Relaxed structures: La2ZnCrO6

In La2ZnCrO6, one Zn atom in 4 was replaced by Al, Ga or Sb. All runs used one cell of 40 atoms, in which the atoms and the lattice relaxed.

La2ZnCrO6 (R-3), spin-polarized, relaxed in r2SCAN:
{"group": "R-3", "cell": {"a": 5.568, "c": 13.283}, "sites": [["Cr", "3b", 0, 0, 0.5], ["La", "6c", 0, 0, 0.2505], ["O", "18f", 0.0155, 0.5762, 0.2478], ["Zn", "3a", 0, 0, 0]]}

La2ZnCrO6 (R-3), spin-polarized, relaxed in PBEsol:
{"group": "R-3", "cell": {"a": 5.544, "c": 13.155}, "sites": [["Cr", "3b", 0, 0, 0.5], ["La", "6c", 0, 0, 0.2508], ["O", "18f", 0.0166, 0.5786, 0.2482], ["Zn", "3a", 0, 0, 0]]}

Al substituting for Zn in La2ZnCrO6 (R-3), 1 in 4, spin-polarized, relaxed in r2SCAN:
{"group": "R-3", "cell": {"a": 11.065, "c": 13.307}, "sites": [["Al", "3a", 0, 0, 0], ["Cr", "3b", 0, 0, 0.5], ["Cr", "9d", 0, 0.5, 0.5], ["La", "6c", 0, 0, 0.2549], ["La", "18f", 0.0037, 0.5018, 0.7512], ["O", "18f", 0.0024, 0.2818, 0.7601], ["O", "18f", 0.015, 0.7879, 0.7469], ["O", "18f", 0.0418, 0.8799, 0.4168], ["O", "18f", 0.0591, 0.1637, 0.9184], ["Zn", "9e", 0, 0.5, 0]]}

Al substituting for Zn in La2ZnCrO6 (R-3), 1 in 4, spin-polarized, relaxed in PBEsol:
{"group": "R-3", "cell": {"a": 11.006, "c": 13.192}, "sites": [["Al", "3a", 0, 0, 0], ["Cr", "3b", 0, 0, 0.5], ["Cr", "9d", 0, 0.5, 0.5], ["La", "6c", 0, 0, 0.2557], ["La", "18f", 0.0049, 0.5018, 0.7514], ["O", "18f", 0.0004, 0.7182, 0.2392], ["O", "18f", 0.0149, 0.7893, 0.7452], ["O", "18f", 0.0391, 0.8804, 0.4179], ["O", "18f", 0.0611, 0.1648, 0.9184], ["Zn", "9e", 0, 0.5, 0]]}

Ga substituting for Zn in La2ZnCrO6 (R-3), 1 in 4, spin-polarized, relaxed in r2SCAN:
{"group": "R-3", "cell": {"a": 11.117, "c": 13.309}, "sites": [["Cr", "3b", 0, 0, 0.5], ["Cr", "9d", 0, 0.5, 0.5], ["Ga", "3a", 0, 0, 0], ["La", "6c", 0, 0, 0.2531], ["La", "18f", 0.0006, 0.5003, 0.2494], ["O", "18f", 0.0069, 0.2859, 0.7559], ["O", "18f", 0.0123, 0.7883, 0.7499], ["O", "18f", 0.0454, 0.8828, 0.4172], ["O", "18f", 0.052, 0.1666, 0.9167], ["Zn", "9e", 0, 0.5, 0]]}

Ga substituting for Zn in La2ZnCrO6 (R-3), 1 in 4, spin-polarized, relaxed in PBEsol:
{"group": "R-3", "cell": {"a": 11.066, "c": 13.176}, "sites": [["Cr", "3b", 0, 0, 0.5], ["Cr", "9d", 0, 0.5, 0.5], ["Ga", "3a", 0, 0, 0], ["La", "6c", 0, 0, 0.253], ["La", "18f", 0.0004, 0.5008, 0.2498], ["O", "18f", 0.0058, 0.287, 0.7547], ["O", "18f", 0.0107, 0.7892, 0.7495], ["O", "18f", 0.0436, 0.8842, 0.4184], ["O", "18f", 0.0517, 0.1677, 0.9167], ["Zn", "9e", 0, 0.5, 0]]}

Sb substituting for Zn in La2ZnCrO6 (R-3), 1 in 4, spin-polarized, relaxed in r2SCAN:
{"group": "R-3", "cell": {"a": 11.215, "c": 13.418}, "sites": [["Cr", "3b", 0, 0, 0.5], ["Cr", "9d", 0, 0.5, 0.5], ["La", "6c", 0, 0, 0.2601], ["La", "18f", 0.0102, 0.5087, 0.2468], ["O", "18f", 0.0019, 0.2869, 0.7577], ["O", "18f", 0.0128, 0.7926, 0.7467], ["O", "18f", 0.0461, 0.1631, 0.9175], ["O", "18f", 0.0466, 0.885, 0.4186], ["Sb", "3a", 0, 0, 0], ["Zn", "9e", 0, 0.5, 0]]}

Sb substituting for Zn in La2ZnCrO6 (R-3), 1 in 4, spin-polarized, relaxed in PBEsol:
{"group": "R-3", "cell": {"a": 11.17, "c": 13.278}, "sites": [["Cr", "3b", 0, 0, 0.5], ["Cr", "9d", 0, 0.5, 0.5], ["La", "6c", 0, 0, 0.2598], ["La", "18f", 0.0114, 0.5091, 0.2477], ["O", "18f", 0.0034, 0.2889, 0.7563], ["O", "18f", 0.0129, 0.7937, 0.7468], ["O", "18f", 0.0436, 0.1643, 0.9166], ["O", "18f", 0.0474, 0.8859, 0.4188], ["Sb", "3a", 0, 0, 0], ["Zn", "9e", 0, 0.5, 0]]}
